Relaxed structures: LaY2InO

One point defect at a time was put into LaY2InO: O vacancy; B interstitial. The perfect cell has 30 atoms. Its lattice was held, and the atoms relaxed.

LaY2InO (P4/mmm), relaxed in PBEsol:
{"group": "P4/mmm", "cell": {"a": 4.77, "c": 4.955}, "sites": [["In", "1c", 0.5, 0.5, 0], ["La", "1a", 0, 0, 0], ["O", "1b", 0, 0, 0.5], ["Y", "2e", 0, 0.5, 0.5]]}

LaY2InO (P4/mmm), relaxed in r2SCAN+D3(BJ)-ATM:
{"group": "P4/mmm", "cell": {"a": 4.809, "c": 5.006}, "sites": [["In", "1c", 0.5, 0.5, 0], ["La", "1a", 0, 0, 0], ["O", "1b", 0, 0, 0.5], ["Y", "2e", 0, 0.5, 0.5]]}

A neutral O vacancy in LaY2InO (P4/mmm), 30-atom cell, relaxed in r2SCAN:
{"group": "C2/m", "cell": {"a": 13.931, "b": 9.651, "c": 11.146, "beta": 110.5}, "sites": [["In", "4f", 0.25, 0.25, 0.5], ["In", "8j", 0.0841, 0.25, 0.8345], ["La", "4i", 0.0795, 0, 0.34], ["La", "4i", 0.082, 0.5, 0.3332], ["La", "4i", 0.2497, 0.5, 0.9991], ["O", "2d", 0, 0.5, 0.5], ["O", "4i", 0.1617, 0.5, 0.1619], ["O", "4i", 0.1664, 0, 0.1667], ["Y", "2a", 0, 0, 0], ["Y", "2b", 0, 0.5, 0], ["Y", "4h", 0, 0.2532, 0.5], ["Y", "4i", 0.1693, 0.5, 0.6647], ["Y", "4i", 0.1722, 0, 0.673], ["Y", "8j", 0.1634, 0.2483, 0.1678]]}

A neutral O vacancy in LaY2InO (P4/mmm), 30-atom cell, relaxed in PBEsol:
{"group": "C2/m", "cell": {"a": 13.756, "b": 9.54, "c": 10.999, "beta": 110.39}, "sites": [["In", "4f", 0.25, 0.25, 0.5], ["In", "8j", 0.0839, 0.2501, 0.8343], ["La", "4i", 0.0809, 0, 0.3376], ["La", "4i", 0.0824, 0.5, 0.3331], ["La", "4i", 0.2497, 0.5, 0.9995], ["O", "2d", 0, 0.5, 0.5], ["O", "4i", 0.163, 0.5, 0.1631], ["O", "4i", 0.1663, 0, 0.1664], ["Y", "2a", 0, 0, 0], ["Y", "2b", 0, 0.5, 0], ["Y", "4h", 0, 0.2537, 0.5], ["Y", "4i", 0.1686, 0.5, 0.6657], ["Y", "4i", 0.171, 0, 0.672], ["Y", "8j", 0.1643, 0.2488, 0.1677]]}

A neutral O vacancy in LaY2InO (P4/mmm), 30-atom cell, relaxed in r2SCAN+D3(BJ)-ATM:
{"group": "C2/m", "cell": {"a": 13.882, "b": 9.617, "c": 11.106, "beta": 110.5}, "sites": [["In", "4f", 0.25, 0.25, 0.5], ["In", "8j", 0.0841, 0.25, 0.8344], ["La", "4i", 0.0795, 0, 0.3401], ["La", "4i", 0.082, 0.5, 0.3332], ["La", "4i", 0.2497, 0.5, 0.9991], ["O", "2d", 0, 0.5, 0.5], ["O", "4i", 0.1619, 0.5, 0.1619], ["O", "4i", 0.1663, 0, 0.1669], ["Y", "2a", 0, 0, 0], ["Y", "2b", 0, 0.5, 0], ["Y", "4h", 0, 0.253, 0.5], ["Y", "4i", 0.1692, 0.5, 0.6647], ["Y", "4i", 0.172, 0, 0.6727], ["Y", "8j", 0.1635, 0.2484, 0.1678]]}

A neutral B interstitial in LaY2InO (P4/mmm), 30-atom cell, relaxed in r2SCAN:
31
Lattice="-4.8254 4.8254 5.0234 -4.8254 -4.8254 5.0234 4.8254 0 10.0468" pbc="T T T"
O -0.019 -0.014 2.52
B -2.4 -2.413 3.564
La -4.622 -4.613 5.002
La -4.622 -0.213 5.002
La -0.228 -0.24 5.057
In -2.422 2.413 5.069
In -2.447 -2.413 5.91
Y -4.907 2.413 7.338
O -4.845 0.014 7.543
Y 2.43 0.011 7.541
O 0.004 0.041 7.56
Y -4.905 -2.413 7.817
Y 0.002 -2.413 7.796
Y -2.458 0.105 7.789
In -2.478 -2.413 10.125
La 0.02 0.074 10.057
La -5.054 0.24 10.08
In -2.433 2.413 10.178
Y -4.83 -2.413 12.429
Y 0.099 -2.413 12.399
Y 2.435 -0.061 12.407
O 0.018 0.019 12.549
O -4.821 -0.041 12.583
Y -2.395 -0.011 12.565
Y 0.077 2.413 12.71
Y -7.283 -0.105 12.812
In -2.333 2.413 14.928
In -2.373 -2.413 15.013
La -4.806 -0.074 15.08
Y -2.391 0.061 17.43
O -4.808 -0.019 17.573

A neutral B interstitial in LaY2InO (P4/mmm), 30-atom cell, relaxed in PBEsol:
31
Lattice="-4.7698 4.7698 4.9553 -4.7698 -4.7698 4.9553 4.7698 0 9.9106" pbc="T T T"
O -0.011 -0.006 2.483
B -2.363 -2.385 3.491
La -4.596 -4.591 4.936
La -4.596 -0.179 4.936
La -0.197 -0.203 4.984
In -2.393 2.385 4.997
In -2.418 -2.385 5.797
Y -4.83 2.385 7.276
O -4.781 0.006 7.439
Y 2.398 0.015 7.444
O 0 0.026 7.461
Y -4.847 -2.385 7.684
Y 0.016 -2.385 7.664
Y -2.42 0.091 7.663
La 0.018 0.052 9.924
La -4.967 0.203 9.939
In -2.456 -2.385 9.988
In -2.396 2.385 10.031
Y -4.776 -2.385 12.291
Y 0.076 -2.385 12.258
Y 2.404 -0.05 12.264
O -4.769 -0.026 12.416
Y -2.372 -0.015 12.399
O 0.014 0.015 12.38
Y 0.057 2.385 12.516
Y -7.19 -0.091 12.619
In -2.301 2.385 14.744
In -2.359 -2.385 14.816
La -4.752 -0.052 14.879
Y -2.366 0.05 17.219
O -4.756 -0.015 17.335

A neutral B interstitial in LaY2InO (P4/mmm), 30-atom cell, relaxed in r2SCAN+D3(BJ)-ATM:
31
Lattice="-4.8086 4.8086 5.0057 -4.8086 -4.8086 5.0057 4.8086 0 10.0114" pbc="T T T"
O -0.019 -0.013 2.51
B -2.391 -2.404 3.554
La -4.606 -4.596 4.983
La -4.606 -0.212 4.983
La -0.227 -0.24 5.037
In -2.414 2.404 5.052
In -2.439 -2.404 5.894
Y -4.887 2.404 7.309
O -4.827 0.013 7.515
O 0.005 0.04 7.532
Y 2.421 0.012 7.514
Y -4.89 -2.404 7.792
Y 0.005 -2.404 7.771
Y -2.448 0.107 7.764
La 0.02 0.073 10.021
La -5.036 0.24 10.043
In -2.47 -2.404 10.087
In -2.424 2.404 10.145
Y -4.812 -2.404 12.384
Y 0.092 -2.404 12.351
Y 2.425 -0.058 12.362
O -4.804 -0.04 12.537
Y -2.388 -0.012 12.52
O 0.017 0.019 12.505
Y 0.076 2.404 12.666
Y -7.256 -0.107 12.77
In -2.322 2.404 14.879
In -2.365 -2.404 14.961
La -4.789 -0.073 15.027
Y -2.383 0.058 17.367
O -4.792 -0.019 17.511
